Relaxed structures from a DFT study of Mg on Zr's site in HfZrO4 (Cmmm)

They can include metastable forms and reference structures, such as a clean host or a free molecule. Learned potentials proposed many of the starting structures, and made any amorphous part.

A periodic cell (Hf12MgO48Zr11), relaxed in HSE06:
72
Lattice="6.855 -6.8707 0 -6.855 -6.8707 0 0 0 -9.7154" pbc="T T T"
O -1.379 -10.251 -9.692
O 1.313 -10.273 -9.707
Hf 3.413 -10.29 -9.685
Hf -0.013 -6.867 -9.706
O 4.777 -6.864 -9.7
O 2.127 -6.83 -9.709
O -1.348 -3.418 -9.713
Hf -0.067 -0.074 -9.68
O -4.641 -7.336 -9.562
O -3.977 -8.417 -8.806
O 0.045 -12.425 -8.127
Zr -0.007 -10.31 -8.094
O 3.416 -8.927 -8.072
O 0.031 -8.205 -8.094
Zr 3.402 -6.856 -8.068
O 0.027 -5.54 -8.077
O -3.451 -4.692 -8.109
O 3.419 -4.609 -8.106
Zr -0.005 -3.455 -8.101
O -0.046 -1.351 -8.06
Mg -3.269 -6.656 -8.037
O -1.386 -10.267 -6.493
O 1.31 -10.312 -6.464
Hf -6.76 -6.863 -6.465
Hf -0.027 -6.88 -6.47
O 2.132 -6.829 -6.453
O 4.776 -6.808 -6.484
Hf -3.442 -3.482 -6.493
O -1.338 -3.454 -6.474
O 1.353 -3.404 -6.478
O -2.047 -6.897 -6.442
O -4.752 -6.849 -6.438
Hf 3.405 -3.605 -6.317
O -3.425 -9.02 -4.875
Zr 3.509 -6.968 -4.851
Zr -3.432 -6.886 -4.938
O 0.034 -5.534 -4.852
O -3.431 -4.771 -4.854
Zr -0.026 -3.429 -4.856
O 0.002 -12.402 -4.84
Zr -0.014 -10.305 -4.848
O 3.435 -9.002 -4.839
O 0.037 -8.212 -4.846
O 3.428 -4.808 -4.814
O -0.008 -1.324 -4.836
Hf -3.443 -10.277 -3.21
O -1.343 -10.335 -3.223
O 1.314 -10.314 -3.23
Hf -6.776 -6.86 -3.211
O -4.721 -6.877 -3.221
O -2.043 -6.877 -3.236
Hf 0.052 -6.87 -3.243
O 2.136 -6.88 -3.243
O 4.797 -6.848 -3.208
Hf -3.453 -3.478 -3.224
O -1.357 -3.468 -3.244
O 1.325 -3.426 -3.242
O -3.393 -8.966 -1.687
Zr -0.013 -10.304 -1.602
O 3.431 -8.971 -1.633
O 0.03 -8.21 -1.619
Zr -3.26 -6.865 -1.63
Zr 3.426 -6.893 -1.623
O 0.033 -5.545 -1.64
O -3.489 -4.779 -1.579
O 3.408 -4.738 -1.614
Zr -0.029 -3.459 -1.626
O -0.006 -1.345 -1.615
O 0.104 -12.436 -1.533
Hf 3.371 -3.417 -0.072
O -2.022 -6.768 -0.047
O 1.292 -3.51 -0.03

A periodic cell (Hf12MgO48Zr11, charge -2), relaxed in HSE06:
72
Lattice="6.855 -6.8707 0 -6.855 -6.8707 0 0 0 -9.7154" pbc="T T T"
Hf -3.424 -10.244 -9.689
Hf -6.794 -6.868 -9.711
Hf -0.057 -6.867 -9.71
O 2.094 -6.868 -9.713
O 4.766 -6.866 -9.714
Hf -3.425 -3.489 -9.685
O -0.009 -12.4 -8.097
Zr 0.003 -10.302 -8.096
O -3.421 -8.992 -8.096
O 3.432 -8.975 -8.096
O 0.014 -8.205 -8.096
Mg -3.427 -6.873 -8.098
Zr 3.428 -6.865 -8.095
O 0.016 -5.529 -8.096
O 3.429 -4.753 -8.096
O -3.426 -4.743 -8.097
Zr 0.004 -3.431 -8.098
O -0.014 -1.334 -8.096
O -1.325 -10.297 -6.475
O 1.331 -10.308 -6.474
Hf -3.425 -10.245 -6.503
Hf -6.794 -6.867 -6.482
Hf -0.056 -6.868 -6.481
O 2.092 -6.868 -6.479
O 4.768 -6.865 -6.478
Hf -3.424 -3.49 -6.507
O -1.324 -3.44 -6.474
O 1.33 -3.423 -6.475
O -4.788 -6.87 -6.434
O -2.062 -6.867 -6.433
O -0.014 -12.4 -4.853
Zr 0.002 -10.302 -4.86
O 3.432 -8.973 -4.862
O 0.019 -8.204 -4.852
Zr -3.426 -6.868 -4.923
Zr 3.431 -6.866 -4.872
O 0.02 -5.529 -4.853
O 3.43 -4.762 -4.863
Zr 0.004 -3.43 -4.859
O -0.017 -1.333 -4.852
O -3.423 -8.984 -4.843
O -3.426 -4.75 -4.845
O -1.328 -10.303 -3.239
O 1.333 -10.304 -3.239
Hf 3.431 -10.28 -3.241
Hf -6.829 -6.867 -3.24
O -4.771 -6.866 -3.238
O -2.079 -6.864 -3.238
Hf -0.02 -6.866 -3.24
O 2.095 -6.867 -3.24
O 4.765 -6.865 -3.239
Hf 3.43 -3.453 -3.24
O -1.328 -3.435 -3.238
O 1.334 -3.43 -3.238
O -0.013 -12.401 -1.624
Zr 0.003 -10.302 -1.618
O -3.422 -8.983 -1.635
O 3.43 -8.973 -1.615
O 0.019 -8.204 -1.625
Zr -3.428 -6.868 -1.555
Zr 3.429 -6.867 -1.607
O 0.02 -5.53 -1.624
O 3.429 -4.761 -1.615
O -3.427 -4.749 -1.632
Zr 0.006 -3.43 -1.618
O -0.018 -1.333 -1.626
O -1.325 -10.297 -0.003
O 1.33 -10.306 -0.003
O -4.787 -6.873 -0.042
O -2.064 -6.866 -0.042
O -1.325 -3.439 -0.004
O 1.331 -3.422 -0.002

A periodic cell (Hf12MgO48Zr11, charge -1, net moment 1 μB), relaxed in HSE06:
72
Lattice="6.855 -6.8707 0 -6.855 -6.8707 0 0 0 -9.7154" pbc="T T T"
Hf -3.426 -10.264 -9.686
Hf -6.794 -6.866 -9.709
O -2.07 -6.867 -9.682
Hf 0.146 -6.866 -9.706
O 2.144 -6.867 -9.709
Hf -3.426 -3.471 -9.686
O -0.014 -12.405 -8.094
Zr -0.001 -10.31 -8.095
O -3.41 -8.982 -8.111
O 3.443 -8.973 -8.092
O 0.009 -8.198 -8.116
Mg -3.507 -6.869 -8.064
Zr 3.507 -6.868 -8.071
O 0.008 -5.536 -8.116
O -3.409 -4.752 -8.112
O 3.443 -4.762 -8.091
Zr -0.001 -3.422 -8.095
O -0.014 -1.329 -8.094
O -1.32 -10.288 -6.47
O 1.337 -10.309 -6.481
Hf -3.418 -10.241 -6.509
Hf -6.804 -6.866 -6.472
O -2.068 -6.868 -6.455
Hf -0.058 -6.867 -6.483
O 2.091 -6.867 -6.503
Hf -3.417 -3.494 -6.51
O -1.32 -3.445 -6.47
O 1.336 -3.425 -6.481
O -4.798 -6.867 -6.43
O 4.761 -6.867 -6.448
Zr -3.404 -6.867 -4.959
O -0.018 -12.398 -4.851
Zr 0.017 -10.299 -4.859
O 3.421 -8.977 -4.857
Zr 3.364 -6.868 -4.872
O 3.421 -4.758 -4.857
Zr 0.017 -3.434 -4.858
O -0.018 -1.335 -4.851
O -3.428 -8.978 -4.847
O 0.016 -8.196 -4.849
O 0.015 -5.538 -4.849
O -3.428 -4.756 -4.847
O -4.801 -6.867 -3.266
O 4.748 -6.867 -3.258
Hf 6.822 -6.867 -3.252
O -1.324 -10.295 -3.242
O 1.341 -10.308 -3.226
Hf 3.438 -10.282 -3.246
O -2.108 -6.867 -3.235
Hf -0.05 -6.867 -3.23
O 2.078 -6.867 -3.216
Hf 3.438 -3.454 -3.246
O -1.324 -3.438 -3.242
O 1.341 -3.426 -3.226
Zr -3.57 -6.868 -1.677
O -0.012 -12.406 -1.63
Zr -0.005 -10.309 -1.616
O -3.391 -8.957 -1.609
O 3.434 -8.973 -1.621
O -0.009 -8.194 -1.594
Zr 3.471 -6.868 -1.626
O -0.009 -5.54 -1.595
O -3.391 -4.778 -1.61
O 3.435 -4.761 -1.621
Zr -0.005 -3.424 -1.616
O -0.011 -1.328 -1.629
O -1.325 -10.309 -0.001
O 1.333 -10.303 -0.005
O -4.78 -6.867 -0.047
O 4.783 -6.867 -0.007
O -1.325 -3.425 -0.001
O 1.333 -3.431 -0.005

A periodic cell (Hf12MgO48Zr11, charge +2), relaxed in HSE06:
72
Lattice="6.855 -6.8707 0 -6.855 -6.8707 0 0 0 -9.7154" pbc="T T T"
O -1.365 -10.268 -9.692
O 1.333 -10.257 -9.71
Hf 3.429 -10.245 -9.683
Hf 0.156 -6.953 -9.675
Hf 6.734 -6.957 -9.678
O 4.757 -6.851 -9.712
O 2.124 -6.85 -9.711
O -1.329 -3.388 -9.707
O 1.37 -3.398 -9.694
O -4.588 -7.246 -9.636
O -2.372 -7.194 -9.531
O -3.495 -7.994 -9.09
O 0.045 -12.442 -8.126
Zr 0.014 -10.337 -8.083
O 3.436 -8.884 -8.077
O 0.039 -8.222 -8.068
O -0.048 -5.572 -8.129
O -3.434 -4.601 -8.094
O 3.437 -4.629 -8.127
Zr -0.013 -3.467 -8.082
O -0.042 -1.352 -8.06
Zr 3.451 -6.837 -8.033
Mg -3.398 -6.442 -7.821
O -1.37 -10.286 -6.491
O 1.327 -10.299 -6.458
Hf 3.428 -10.272 -6.467
Hf -6.798 -6.875 -6.453
O -4.773 -6.877 -6.463
Hf -0.039 -6.879 -6.455
O 2.112 -6.81 -6.47
O 4.758 -6.809 -6.46
O -1.321 -3.434 -6.455
O 1.377 -3.417 -6.495
O -2.064 -6.884 -6.442
Hf 3.429 -3.646 -6.325
Zr -3.427 -6.901 -4.974
O -3.428 -9.03 -4.897
Zr 3.423 -6.955 -4.852
O -3.428 -4.776 -4.875
O -0.004 -12.409 -4.84
Zr 0.006 -10.304 -4.842
O 3.43 -8.989 -4.805
O 0.019 -8.199 -4.827
O 0.022 -5.54 -4.84
O 3.429 -4.823 -4.804
Zr 0.003 -3.434 -4.843
O 0.001 -1.329 -4.828
O -4.755 -6.883 -3.263
O -2.09 -6.885 -3.271
Hf -3.424 -10.262 -3.245
O -1.331 -10.345 -3.221
O 1.338 -10.333 -3.22
Hf 0.012 -6.861 -3.224
O 2.099 -6.866 -3.217
O 4.767 -6.862 -3.228
Hf 6.846 -6.861 -3.225
Hf -3.424 -3.501 -3.238
O -1.329 -3.468 -3.225
O 1.339 -3.469 -3.216
Zr -3.421 -6.843 -1.809
O -3.403 -8.981 -1.695
Zr 3.444 -6.943 -1.661
Zr 0.01 -10.327 -1.606
O 3.433 -8.982 -1.65
O -0.006 -8.21 -1.603
O -3.419 -4.806 -1.556
O 3.433 -4.789 -1.645
Zr -0.008 -3.457 -1.605
O -0.009 -1.343 -1.615
O 0.113 -12.453 -1.535
O -0.102 -5.585 -1.53
Hf 3.429 -3.534 -0.161

A periodic cell (Hf12MgO48Zr11, charge +1, net moment 1 μB), relaxed in DD-RSH-CAM:
72
Lattice="6.855 -6.8707 0 -6.855 -6.8707 0 0 0 -9.7154" pbc="T T T"
O -1.383 -10.273 -9.696
O 1.312 -10.286 -9.712
Hf 3.415 -10.306 -9.694
Hf -0.035 -6.873 -9.705
Hf 6.666 -6.912 -9.694
O 4.714 -6.848 -9.709
O -4.643 -7.312 -9.528
O -4.033 -8.254 -8.867
O 0.025 -12.427 -8.134
Zr -0.003 -10.308 -8.095
O 3.41 -8.933 -8.085
O 0.028 -8.204 -8.091
Zr 3.356 -6.885 -8.062
O 0.008 -5.545 -8.081
O -3.429 -4.664 -8.101
O 3.414 -4.634 -8.107
Zr -0.02 -3.459 -8.092
O -0.028 -1.339 -8.091
Mg -3.184 -6.549 -7.981
O -1.379 -10.294 -6.492
O 1.308 -10.31 -6.469
Hf -6.765 -6.863 -6.478
O -4.74 -6.858 -6.481
Hf -0.018 -6.883 -6.46
O 4.766 -6.819 -6.495
Hf -3.442 -3.458 -6.484
O -1.326 -3.437 -6.466
O 1.368 -3.408 -6.496
O -2.042 -6.892 -6.422
O 2.134 -6.829 -6.444
Hf 3.421 -3.668 -6.307
Zr -3.457 -6.897 -4.964
O -3.429 -9.042 -4.898
O 0.046 -5.53 -4.851
O -3.437 -4.78 -4.865
Zr -0.005 -3.423 -4.855
O 0.009 -12.415 -4.841
Zr -0.003 -10.31 -4.847
O 3.441 -9.013 -4.834
O 0.039 -8.214 -4.848
Zr 3.536 -6.978 -4.85
O 3.438 -4.829 -4.779
O 0.007 -1.318 -4.848
O -2.039 -6.893 -3.27
Hf 0.072 -6.868 -3.254
O 2.138 -6.903 -3.254
O -1.337 -10.316 -3.227
O 1.318 -10.329 -3.229
Hf -3.435 -10.247 -3.237
Hf -6.775 -6.87 -3.215
O -4.699 -6.902 -3.215
O 4.794 -6.888 -3.205
Hf -3.442 -3.5 -3.236
O -1.34 -3.465 -3.243
O 1.331 -3.412 -3.233
Zr -3.204 -6.874 -1.701
O 3.415 -4.781 -1.658
Zr 0.001 -10.298 -1.61
O -3.395 -8.993 -1.638
O 3.425 -9 -1.636
O 0.021 -8.202 -1.622
Zr 3.389 -6.952 -1.647
O 0.018 -5.547 -1.634
O -3.46 -4.803 -1.585
Zr -0.02 -3.449 -1.625
O -0.005 -1.333 -1.595
O 0.072 -12.437 -1.548
Hf 3.389 -3.565 -0.136
O -2.07 -6.828 -0.022
O 2.104 -6.835 -0.004
O 1.324 -3.472 -0.007
O -1.336 -3.416 -0.002

A periodic cell (Hf12MgO48Zr11), relaxed in DD-RSH-CAM:
72
Lattice="6.855 -6.8707 0 -6.855 -6.8707 0 0 0 -9.7154" pbc="T T T"
O -1.374 -10.253 -9.694
O 1.31 -10.282 -9.704
Hf 3.418 -10.292 -9.687
Hf -0.014 -6.867 -9.707
O 4.769 -6.868 -9.699
Hf 6.778 -6.945 -9.682
O 2.132 -6.835 -9.708
O -1.34 -3.418 -9.711
O -4.634 -7.321 -9.573
O -3.973 -8.395 -8.825
O 0.036 -12.43 -8.125
Zr -0.009 -10.312 -8.093
O 3.417 -8.929 -8.076
O 0.021 -8.204 -8.094
Zr 3.401 -6.865 -8.066
O 0.024 -5.541 -8.078
O -3.442 -4.681 -8.106
O 3.416 -4.599 -8.107
Zr -0.003 -3.456 -8.098
O -0.042 -1.349 -8.062
Mg -3.273 -6.645 -8.042
O -1.379 -10.281 -6.487
O 1.307 -10.313 -6.466
Hf -6.762 -6.863 -6.462
Hf -0.034 -6.878 -6.471
O 2.133 -6.834 -6.457
O 4.765 -6.816 -6.48
Hf -3.439 -3.476 -6.493
O -1.33 -3.453 -6.471
O 1.351 -3.415 -6.474
O -2.054 -6.885 -6.439
O -4.755 -6.843 -6.424
Hf 3.408 -3.614 -6.316
O -3.424 -9.027 -4.878
Zr 3.5 -6.968 -4.851
Zr -3.434 -6.884 -4.938
O -3.429 -4.764 -4.855
Zr -0.022 -3.43 -4.853
O 0.003 -12.405 -4.837
Zr -0.008 -10.308 -4.847
O 3.436 -9.001 -4.838
O 0.033 -8.211 -4.848
O 0.031 -5.537 -4.85
O 3.429 -4.809 -4.813
O -0.005 -1.325 -4.836
Hf -3.437 -10.279 -3.212
O -1.334 -10.331 -3.224
O 1.314 -10.315 -3.228
Hf -6.778 -6.864 -3.211
O -4.721 -6.876 -3.222
O -2.046 -6.877 -3.233
Hf 0.049 -6.872 -3.242
O 2.137 -6.883 -3.238
O 4.786 -6.858 -3.211
Hf -3.448 -3.476 -3.224
O -1.349 -3.465 -3.242
O 1.325 -3.428 -3.24
O -3.387 -8.97 -1.691
Zr -0.009 -10.304 -1.601
O 3.428 -8.972 -1.631
O 0.029 -8.209 -1.619
Zr -3.259 -6.868 -1.634
Zr 3.425 -6.894 -1.622
O 0.035 -5.546 -1.641
O -3.474 -4.775 -1.582
O 3.407 -4.732 -1.612
Zr -0.025 -3.46 -1.624
O -0.007 -1.344 -1.612
O 0.085 -12.439 -1.538
O -2.019 -6.767 -0.061
Hf 3.371 -3.411 -0.075
O 1.291 -3.498 -0.028

A periodic cell (Hf12MgO48Zr11, charge -2), relaxed in DD-RSH-CAM:
72
Lattice="6.855 -6.8707 0 -6.855 -6.8707 0 0 0 -9.7154" pbc="T T T"
Hf -3.424 -10.254 -9.687
Hf -6.795 -6.867 -9.714
Hf -0.056 -6.867 -9.714
Hf -3.424 -3.48 -9.689
O -0.004 -12.403 -8.097
Zr 0.002 -10.302 -8.097
O -3.424 -9.007 -8.096
O 3.431 -8.975 -8.096
O 0.009 -8.201 -8.096
Mg -3.425 -6.871 -8.097
Zr 3.43 -6.867 -8.097
O 0.011 -5.533 -8.096
O 3.429 -4.759 -8.097
O -3.426 -4.724 -8.097
Zr 0.003 -3.432 -8.096
O -0.007 -1.33 -8.096
Hf -3.425 -10.254 -6.506
O -1.32 -10.296 -6.475
O 1.324 -10.308 -6.475
Hf -6.795 -6.867 -6.479
Hf -0.055 -6.867 -6.479
O 2.101 -6.868 -6.478
O 4.76 -6.866 -6.477
Hf -3.425 -3.481 -6.505
O -1.32 -3.439 -6.475
O 1.325 -3.424 -6.475
O -4.787 -6.869 -6.424
O -2.062 -6.867 -6.423
O -0.012 -12.401 -4.852
Zr 0.002 -10.302 -4.858
O 3.431 -8.974 -4.857
O 0.017 -8.203 -4.852
Zr -3.425 -6.867 -4.917
Zr 3.43 -6.867 -4.869
O 0.019 -5.531 -4.852
O 3.43 -4.759 -4.859
Zr 0.003 -3.431 -4.858
O -0.013 -1.332 -4.852
O -3.424 -8.988 -4.85
O -3.426 -4.746 -4.849
O -1.325 -10.3 -3.239
O 1.329 -10.305 -3.239
Hf 3.43 -10.283 -3.239
Hf -6.832 -6.866 -3.239
O -4.771 -6.868 -3.238
O -2.079 -6.867 -3.238
Hf -0.019 -6.866 -3.238
O 2.099 -6.866 -3.238
O 4.761 -6.865 -3.239
Hf 3.431 -3.45 -3.239
O -1.324 -3.435 -3.239
O 1.33 -3.428 -3.239
O -0.011 -12.401 -1.625
Zr 0.003 -10.302 -1.62
O -3.424 -8.988 -1.628
O 3.43 -8.973 -1.621
O 0.017 -8.203 -1.625
Zr -3.426 -6.867 -1.56
Zr 3.43 -6.867 -1.607
O 0.018 -5.53 -1.625
O 3.429 -4.759 -1.619
O -3.426 -4.747 -1.628
Zr 0.003 -3.431 -1.62
O -0.013 -1.332 -1.626
O -4.786 -6.869 -0.052
O -2.064 -6.867 -0.052
O -1.32 -10.296 -0.003
O 1.325 -10.308 -0.003
O 2.1 -6.867 0
O 4.76 -6.866 -0.001
O -1.319 -3.438 -0.003
O 1.325 -3.423 -0.003

A periodic cell (Hf12MgO48Zr11, charge -1, net moment 1 μB), relaxed in DD-RSH-CAM:
72
Lattice="6.855 -6.8707 0 -6.855 -6.8707 0 0 0 -9.7154" pbc="T T T"
Hf -3.426 -10.266 -9.687
Hf -6.794 -6.866 -9.709
O -2.072 -6.867 -9.676
Hf 0.161 -6.866 -9.706
O 2.153 -6.867 -9.711
Hf -3.426 -3.47 -9.687
O -0.011 -12.406 -8.094
Zr -0.002 -10.309 -8.096
O -3.414 -8.995 -8.11
O 3.443 -8.971 -8.094
O 0.017 -8.194 -8.116
Mg -3.517 -6.869 -8.058
Zr 3.509 -6.867 -8.071
O 0.016 -5.54 -8.116
O 3.444 -4.763 -8.093
O -3.414 -4.739 -8.11
Zr -0.002 -3.424 -8.096
O -0.011 -1.328 -8.094
O -1.316 -10.288 -6.471
O 1.33 -10.309 -6.48
Hf -3.419 -10.246 -6.51
Hf -6.803 -6.866 -6.472
Hf -0.059 -6.867 -6.483
O 2.099 -6.867 -6.499
O 4.757 -6.867 -6.45
Hf -3.419 -3.489 -6.51
O -1.316 -3.445 -6.471
O 1.33 -3.425 -6.48
O -4.798 -6.867 -6.421
O -2.069 -6.868 -6.447
Zr -3.402 -6.867 -4.96
O -0.018 -12.401 -4.851
Zr 0.014 -10.299 -4.859
O -3.427 -8.981 -4.851
O 3.421 -8.978 -4.854
Zr 3.368 -6.868 -4.872
O -3.427 -4.753 -4.851
O 3.421 -4.756 -4.854
Zr 0.014 -3.435 -4.859
O -0.018 -1.333 -4.851
O 0.014 -8.194 -4.848
O 0.013 -5.54 -4.848
O -4.798 -6.867 -3.263
O 4.746 -6.867 -3.256
Hf 6.821 -6.867 -3.253
O -1.321 -10.295 -3.241
O 1.334 -10.307 -3.228
Hf 3.436 -10.284 -3.247
O -2.113 -6.867 -3.233
Hf -0.05 -6.867 -3.229
O 2.085 -6.867 -3.217
Hf 3.436 -3.451 -3.247
O -1.321 -3.439 -3.241
O 1.334 -3.427 -3.228
Zr -3.575 -6.868 -1.68
O -0.01 -12.408 -1.63
Zr -0.005 -10.308 -1.617
O -3.399 -8.958 -1.61
O 3.436 -8.975 -1.625
O -0.003 -8.191 -1.593
Zr 3.476 -6.867 -1.628
O -0.003 -5.543 -1.594
O -3.399 -4.776 -1.61
O 3.436 -4.759 -1.625
Zr -0.005 -3.425 -1.617
O -0.01 -1.326 -1.63
O -4.78 -6.867 -0.056
O -1.321 -10.304 -0.002
O 1.327 -10.302 -0.005
O 4.779 -6.867 -0.007
O -1.321 -3.43 -0.002
O 1.327 -3.433 -0.005

A periodic cell (Hf12MgO48Zr11, charge +2), relaxed in DD-RSH-CAM:
72
Lattice="6.855 -6.8707 0 -6.855 -6.8707 0 0 0 -9.7154" pbc="T T T"
O -1.365 -10.269 -9.694
O 1.326 -10.265 -9.708
Hf 3.428 -10.252 -9.685
Hf 0.155 -6.947 -9.677
O 2.121 -6.854 -9.71
O 4.745 -6.856 -9.712
Hf 6.715 -6.95 -9.679
O -1.323 -3.396 -9.708
O 1.364 -3.404 -9.695
O -4.547 -7.236 -9.622
O -2.357 -7.162 -9.55
O -3.448 -7.968 -9.105
O 0.036 -12.444 -8.126
Zr 0.011 -10.336 -8.083
O 3.431 -8.891 -8.078
O 0.032 -8.219 -8.07
O -0.042 -5.573 -8.126
O -3.43 -4.599 -8.092
O 3.431 -4.625 -8.125
Zr -0.011 -3.464 -8.08
O -0.033 -1.348 -8.066
Zr 3.442 -6.85 -8.035
Mg -3.385 -6.435 -7.825
O -1.368 -10.294 -6.488
O 1.318 -10.302 -6.46
Hf 3.426 -10.275 -6.467
Hf -6.792 -6.873 -6.457
O -4.764 -6.867 -6.462
Hf -0.037 -6.879 -6.452
O 2.118 -6.813 -6.468
O 4.749 -6.816 -6.462
O -1.318 -3.435 -6.456
O 1.371 -3.426 -6.491
O -2.066 -6.87 -6.438
Hf 3.429 -3.652 -6.32
Zr -3.426 -6.9 -4.973
O -3.429 -9.033 -4.899
O -3.429 -4.771 -4.873
O -0.006 -12.414 -4.84
Zr 0.006 -10.306 -4.84
O 3.428 -8.991 -4.807
O 0.015 -8.199 -4.83
Zr 3.434 -6.958 -4.849
O 0.023 -5.544 -4.837
O 3.429 -4.825 -4.8
Zr 0 -3.437 -4.842
O 0.003 -1.328 -4.831
O -4.755 -6.882 -3.262
O -2.096 -6.884 -3.265
Hf -3.426 -10.263 -3.246
O -1.329 -10.341 -3.221
O 1.331 -10.333 -3.219
Hf 0.012 -6.865 -3.225
O 2.101 -6.873 -3.216
O 4.761 -6.87 -3.221
Hf 6.843 -6.863 -3.227
Hf -3.426 -3.5 -3.238
O -1.327 -3.464 -3.224
O 1.335 -3.465 -3.217
Zr -3.429 -6.846 -1.813
O -3.41 -8.986 -1.693
Zr 3.432 -6.947 -1.661
Zr 0.011 -10.325 -1.607
O 3.431 -8.985 -1.645
O -0.004 -8.209 -1.599
O -3.425 -4.804 -1.562
O 3.431 -4.784 -1.643
Zr -0.008 -3.455 -1.608
O -0.004 -1.341 -1.608
O 0.095 -12.455 -1.538
O -0.088 -5.586 -1.538
Hf 3.428 -3.535 -0.158
